Relaxed structures: Sc3Cu2Zn3

In Sc3Cu2Zn3, one Zn atom in 9 was replaced by Al, Ga or Hg. All runs used one cell of 24 atoms, in which the atoms and the lattice relaxed.

Sc3Cu2Zn3 (P-62m), relaxed in r2SCAN:
{"group": "P-62m", "cell": {"a": 6.691, "c": 3.538}, "sites": [["Cu", "2d", "1/3", "2/3", 0.5], ["Sc", "3f", 0, 0.4026, 0], ["Zn", "3g", 0, 0.7667, 0.5]]}

Sc3Cu2Zn3 (P-62m), relaxed in PBEsol:
{"group": "P-62m", "cell": {"a": 6.644, "c": 3.502}, "sites": [["Cu", "2c", "1/3", "2/3", 0], ["Sc", "3g", 0, 0.5969, 0.5], ["Zn", "3f", 0, 0.2331, 0]]}

Sc3Cu2Zn3 (P-62m), relaxed in r2SCAN+SOC:
{"group": "P-62m", "cell": {"a": 6.704, "c": 3.523}, "sites": [["Cu", "2d", "1/3", "2/3", 0.5], ["Sc", "3f", 0, 0.5969, 0], ["Zn", "3g", 0, 0.2331, 0.5]]}

Sc3Cu2Zn3 (P-62m), relaxed in HSE06:
{"group": "P-62m", "cell": {"a": 6.785, "c": 3.548}, "sites": [["Cu", "2c", "1/3", "2/3", 0], ["Sc", "3g", 0, 0.5962, 0.5], ["Zn", "3f", 0, 0.2333, 0]]}

Al substituting for Zn in Sc3Cu2Zn3 (P-62m), 1 in 9, relaxed in r2SCAN:
24
Lattice="-3.3385 5.7825 -3.5441 6.71 0.0187 -3.5447 -3.3712 -5.8017 -3.5447" pbc="T T T"
Zn -0.819 -1.372 -8.873
Zn 1.598 0.024 -8.873
Al -0.772 1.338 -8.886
Sc 1.338 -2.318 -7.117
Sc -2.735 -0.019 -7.1
Sc 1.384 2.359 -7.1
Zn -0.769 1.332 -5.443
Cu 0.004 -3.848 -5.335
Cu -3.358 -1.935 -5.315
Cu 3.33 -1.927 -5.335
Zn -0.787 -1.355 -5.335
Zn 1.566 0.004 -5.335
Cu -3.316 1.92 -5.302
Cu 3.355 1.941 -5.315
Cu -0.005 3.832 -5.302
Sc -1.971 -3.432 -3.547
Sc 1.331 -2.306 -3.528
Sc -2.656 -0.001 -3.531
Sc 3.957 -0.009 -3.547
Sc 1.328 2.3 -3.531
Sc -2 3.465 -3.532
Zn -0.791 -1.352 -1.742
Zn 1.566 0.009 -1.742
Zn -0.776 1.344 -1.62

Al substituting for Zn in Sc3Cu2Zn3 (P-62m), 1 in 9, relaxed in PBEsol:
24
Lattice="-3.3205 5.7512 -3.4983 6.6717 0.0172 -3.4992 -3.3508 -5.7692 -3.4992" pbc="T T T"
Zn -0.814 -1.368 -8.765
Zn 1.591 0.021 -8.765
Al -0.766 1.327 -8.778
Sc 1.33 -2.304 -7.028
Sc -2.724 -0.02 -7.013
Sc 1.38 2.349 -7.013
Zn -0.765 1.325 -5.385
Cu 0.001 -3.826 -5.27
Cu 3.314 -1.914 -5.27
Zn -0.781 -1.344 -5.277
Zn 1.555 0.005 -5.277
Cu -3.333 -1.919 -5.239
Cu -3.295 1.91 -5.237
Cu 3.329 1.927 -5.239
Cu -0.007 3.808 -5.237
Sc -1.951 -3.405 -3.5
Sc 1.322 -2.29 -3.485
Sc -2.631 0.006 -3.483
Sc 3.924 -0.012 -3.5
Sc 1.31 2.281 -3.483
Sc -1.981 3.432 -3.482
Zn -0.781 -1.342 -1.705
Zn 1.553 0.006 -1.705
Zn -0.773 1.34 -1.581

Al substituting for Zn in Sc3Cu2Zn3 (P-62m), 1 in 9, relaxed in HSE06:
24
Lattice="-3.3884 5.8688 -3.5453 6.802 0.0136 -3.5469 -3.4128 -5.8839 -3.5469" pbc="T T T"
Zn -0.821 -1.383 -8.878
Zn 1.608 0.019 -8.878
Al -0.79 1.369 -8.879
Sc 1.373 -2.379 -7.12
Sc -2.778 -0.012 -7.11
Sc 1.4 2.4 -7.11
Zn -0.78 1.35 -5.459
Cu -0.001 -3.899 -5.328
Cu -3.401 -1.962 -5.329
Cu 3.377 -1.949 -5.328
Zn -0.794 -1.375 -5.336
Zn 1.588 0 -5.336
Cu -3.369 1.944 -5.303
Cu 3.4 1.964 -5.329
Cu 0.001 3.89 -5.303
Sc -2.009 -3.48 -3.539
Sc 1.358 -2.353 -3.524
Sc -2.704 -0.002 -3.536
Sc 4.019 0 -3.539
Sc 1.354 2.341 -3.536
Sc -2.024 3.505 -3.54
Zn -0.801 -1.373 -1.746
Zn 1.589 0.007 -1.746
Zn -0.785 1.36 -1.617

Ga substituting for Zn in Sc3Cu2Zn3 (P-62m), 1 in 9, relaxed in r2SCAN:
24
Lattice="-3.3429 5.79 -3.5587 6.6697 -0.0097 -3.5595 -3.3264 -5.781 -3.5595" pbc="T T T"
Zn -0.776 -1.365 -8.897
Zn 1.57 -0.01 -8.897
Ga -0.792 1.372 -8.891
Sc 1.361 -2.357 -7.128
Sc -2.672 0.019 -7.127
Sc 1.32 2.324 -7.127
Cu -3.322 -1.923 -5.354
Zn -0.779 1.35 -5.371
Cu 3.326 1.915 -5.354
Cu -0.023 -3.842 -5.331
Cu 3.338 -1.901 -5.331
Zn -0.767 -1.35 -5.348
Zn 1.553 -0.011 -5.348
Cu -3.344 1.928 -5.333
Cu 0.002 3.86 -5.333
Sc -2.675 0.006 -3.563
Sc 1.333 2.319 -3.563
Sc -1.994 3.453 -3.567
Sc -2.01 -3.461 -3.546
Sc 1.351 -2.339 -3.542
Sc 4.002 0.01 -3.546
Zn -0.776 -1.352 -1.772
Zn 1.559 -0.004 -1.772
Zn -0.78 1.35 -1.755

Ga substituting for Zn in Sc3Cu2Zn3 (P-62m), 1 in 9, relaxed in PBEsol:
24
Lattice="-3.3227 5.7551 -3.5141 6.632 -0.0084 -3.5152 -3.3088 -5.7477 -3.5152" pbc="T T T"
Zn -0.774 -1.357 -8.788
Zn 1.562 -0.008 -8.788
Ga -0.784 1.359 -8.786
Sc 1.352 -2.342 -7.041
Sc -2.665 0.015 -7.041
Sc 1.32 2.315 -7.041
Cu -0.019 -3.819 -5.266
Cu -3.303 -1.911 -5.285
Cu 3.317 -1.893 -5.266
Zn -0.764 -1.341 -5.286
Zn 1.544 -0.009 -5.286
Zn -0.774 1.34 -5.316
Cu -3.319 1.916 -5.267
Cu 3.306 1.905 -5.285
Cu 0 3.833 -5.267
Sc -1.991 -3.433 -3.502
Sc 1.34 -2.32 -3.499
Sc -2.657 0.006 -3.515
Sc 3.969 0.007 -3.502
Sc 1.324 2.304 -3.515
Sc -1.98 3.429 -3.519
Zn -0.771 -1.343 -1.743
Zn 1.549 -0.004 -1.743
Zn -0.774 1.341 -1.714

Ga substituting for Zn in Sc3Cu2Zn3 (P-62m), 1 in 9, relaxed in HSE06:
24
Lattice="-3.3925 5.876 -3.5688 6.7544 -0.0184 -3.5701 -3.3613 -5.8587 -3.5701" pbc="T T T"
Zn -0.777 -1.379 -8.914
Zn 1.583 -0.017 -8.914
Ga -0.808 1.399 -8.912
Sc -2.699 0.037 -7.152
Sc 1.317 2.356 -7.152
Sc 1.401 -2.427 -7.147
Cu -3.354 -1.94 -5.377
Zn -0.768 -1.37 -5.372
Zn 1.571 -0.02 -5.372
Zn -0.793 1.374 -5.386
Cu 3.357 1.935 -5.377
Cu -0.033 -3.892 -5.339
Cu 3.387 -1.918 -5.339
Cu -3.404 1.958 -5.348
Cu 0.006 3.927 -5.348
Sc -2.715 0.015 -3.579
Sc 1.345 2.359 -3.579
Sc -2.013 3.487 -3.581
Sc -2.055 -3.51 -3.547
Sc 1.386 -2.401 -3.548
Sc 4.067 0.025 -3.547
Zn -0.78 -1.371 -1.776
Zn 1.577 -0.01 -1.776
Zn -0.791 1.37 -1.768

Hg substituting for Zn in Sc3Cu2Zn3 (P-62m), 1 in 9, relaxed in r2SCAN:
24
Lattice="-3.3576 5.8155 -3.5241 6.7613 0.0255 -3.526 -3.4027 -5.8427 -3.526" pbc="T T T"
Zn -0.829 -1.441 -8.821
Zn 1.662 -0.003 -8.821
Hg -0.756 1.31 -8.808
Sc 1.336 -2.313 -7.054
Sc -2.773 -0.046 -7.055
Sc 1.426 2.379 -7.055
Cu -0.06 -3.863 -5.3
Cu -3.394 -1.975 -5.263
Cu 3.376 -1.879 -5.3
Zn -0.811 -1.359 -5.313
Zn 1.583 0.023 -5.313
Zn -0.774 1.341 -5.317
Cu -3.329 1.936 -5.303
Cu 3.407 1.952 -5.263
Cu -0.013 3.851 -5.303
Sc -1.983 -3.455 -3.522
Sc 1.322 -2.29 -3.53
Sc -2.699 -0.002 -3.525
Sc 3.984 -0.01 -3.522
Sc 1.351 2.337 -3.525
Sc -2.006 3.474 -3.517
Zn -0.797 -1.354 -1.73
Zn 1.571 0.013 -1.73
Zn -0.781 1.353 -1.733

Hg substituting for Zn in Sc3Cu2Zn3 (P-62m), 1 in 9, relaxed in PBEsol:
24
Lattice="-3.3369 5.7797 -3.4822 6.7166 0.0239 -3.4836 -3.379 -5.8048 -3.4836" pbc="T T T"
Zn -0.82 -1.427 -8.712
Zn 1.646 -0.003 -8.712
Hg -0.754 1.306 -8.7
Sc 1.332 -2.307 -6.969
Sc -2.762 -0.043 -6.972
Sc 1.419 2.37 -6.972
Zn -0.804 -1.35 -5.256
Zn 1.571 0.021 -5.256
Zn -0.769 1.332 -5.277
Cu -0.062 -3.84 -5.24
Cu -3.367 -1.956 -5.197
Cu 3.357 -1.867 -5.24
Cu -3.309 1.925 -5.24
Cu 3.377 1.938 -5.197
Cu -0.012 3.828 -5.24
Sc -1.969 -3.43 -3.48
Sc 1.317 -2.28 -3.49
Sc -2.672 0.005 -3.482
Sc 3.955 -0.01 -3.48
Sc 1.332 2.317 -3.482
Sc -1.988 3.444 -3.472
Zn -0.788 -1.345 -1.705
Zn 1.558 0.01 -1.705
Zn -0.778 1.347 -1.693

Hg substituting for Zn in Sc3Cu2Zn3 (P-62m), 1 in 9, relaxed in r2SCAN+SOC:
24
Lattice="-3.3607 5.821 -3.5081 6.7734 0.0298 -3.5085 -3.4125 -5.851 -3.5085" pbc="T T T"
Zn -0.83 -1.434 -8.774
Zn 1.657 0.002 -8.774
Hg -0.76 1.316 -8.762
Sc 1.337 -2.316 -7.016
Sc -2.781 -0.047 -7.021
Sc 1.431 2.385 -7.021
Cu -0.056 -3.868 -5.27
Cu 3.378 -1.885 -5.27
Zn -0.815 -1.361 -5.285
Zn 1.586 0.026 -5.285
Zn -0.774 1.34 -5.288
Cu -3.333 1.936 -5.278
Cu -0.011 3.854 -5.278
Cu -3.407 -1.985 -5.242
Cu 3.422 1.958 -5.242
Sc -1.991 -3.462 -3.503
Sc 1.323 -2.291 -3.512
Sc -2.718 -0.011 -3.51
Sc 3.994 -0.007 -3.503
Sc 1.369 2.349 -3.51
Sc -2.012 3.485 -3.505
Zn -0.803 -1.357 -1.727
Zn 1.576 0.017 -1.727
Zn -0.78 1.352 -1.737

Hg substituting for Zn in Sc3Cu2Zn3 (P-62m), 1 in 9, relaxed in HSE06:
24
Lattice="-3.4027 5.8937 -3.5246 6.8588 0.029 -3.5277 -3.4545 -5.9254 -3.5277" pbc="T T T"
Zn -0.838 -1.445 -8.829
Zn 1.67 0.003 -8.829
Hg -0.769 1.333 -8.81
Sc 1.357 -2.351 -7.054
Sc -2.819 -0.05 -7.057
Sc 1.453 2.417 -7.057
Cu -0.047 -3.919 -5.299
Cu -3.451 -2.01 -5.275
Cu 3.417 -1.919 -5.299
Zn -0.824 -1.381 -5.301
Zn 1.608 0.023 -5.301
Zn -0.784 1.359 -5.331
Cu -3.373 1.957 -5.297
Cu 3.466 1.984 -5.275
Cu -0.008 3.9 -5.297
Sc -2.008 -3.5 -3.523
Sc 1.343 -2.327 -3.528
Sc -2.758 -0.015 -3.527
Sc 4.035 -0.011 -3.523
Sc 1.392 2.381 -3.527
Sc -2.038 3.529 -3.524
Zn -0.816 -1.377 -1.741
Zn 1.601 0.018 -1.741
Zn -0.79 1.369 -1.723
